Computed properties of Cu3AsTe2Se2 (C2)

Cu3AsTe2Se2 was derived from Cu3AsS2Se2 (C2) by replacing S by Te.

Structure relaxed by r2SCAN in our DFT code. Also run on that structure: the hybrid HSE06 (VASP). Relaxed separately: PBEsol (our DFT code) and the machine-learned potential MACE-MPA-0.

Computing times, on virtual CPUs of a shared AMD EPYC server
Method | k-points | One run
r2SCAN (our DFT code) | 8×8×8 | 3.1 min on 2 CPUs
PBEsol (our DFT code) | 8×8×8 | 3.8 min on 1 CPU
r2SCAN+D3(BJ)-ATM (our DFT code) | 8×8×8 | 2 min on 2 CPUs
MS1 (VASP) | 8×8×8 | not given
HSE03 (our DFT code) | 7×7×7 | 2.4 min on 12 CPUs
HSE06 (our DFT code) | 7×7×7 | 1.9 min on 12 CPUs
HSE06 (VASP) | 8×8×8 | not given
MACE-MPA-0 | n/a | under 1 s on 1 CPU
One run is the wall time to compute the 8-atom cell from scratch, at fixed geometry with those k-points, plus any analysis of its bands, orbitals and charges, which differs between methods. HSE06 (VASP) takes its exact exchange from every second k-point along each axis.

HSE06 tends to make a metal's bands too wide and its moments too large, so a GGA is often nearer to measurement. The density of states is a broadened average over interpolated bands, and can be 20% or more from the value at the Fermi level itself.

data_Cu3AsTe2Se2
_symmetry_space_group_name_H-M 'C2'
_symmetry_Int_Tables_number 5
_cell_length_a 12.793
_cell_length_b 5.775
_cell_length_c 5.778
_cell_angle_alpha 90
_cell_angle_beta 116.54
_cell_angle_gamma 90
loop_
_atom_site_label
_atom_site_fract_x
_atom_site_fract_y
_atom_site_fract_z
Te1 0.3679 0.2791 0.1151
Cu1 0 0.0418 0
Cu2 0.2501 0.0262 0.7243
As1 0 0.4952 0.5
Se1 0.1295 0.2643 0.3674

Property | r2SCAN | HSE06 | PBEsol | MACE-MPA-0
Formation energy (eV/atom) | −0.121 | n/a | −0.054 | −0.103
Volume per atom (Å³) | 23.87 | n/a | 23.32 | 24.74
Bulk modulus (GPa) | n/a | n/a | 66 | 46
Density of states at E_F (states/eV per atom) | 0.30 | 0.10 | 0.36 | n/a
Shear modulus (GPa) | n/a | n/a | 21 | 12
Debye temperature from elasticity (K) | n/a | n/a | 218 | 169

It has no band gap in r2SCAN, and the states at the Fermi level are mainly Te p, Se p and Cu d. It has none in HSE06 either. Local-orbital LDA in the program SIESTA disagrees on the formation energy, giving 0.081 eV/atom.

At 0 K, r2SCAN finds no imaginary vibration at the zone centre.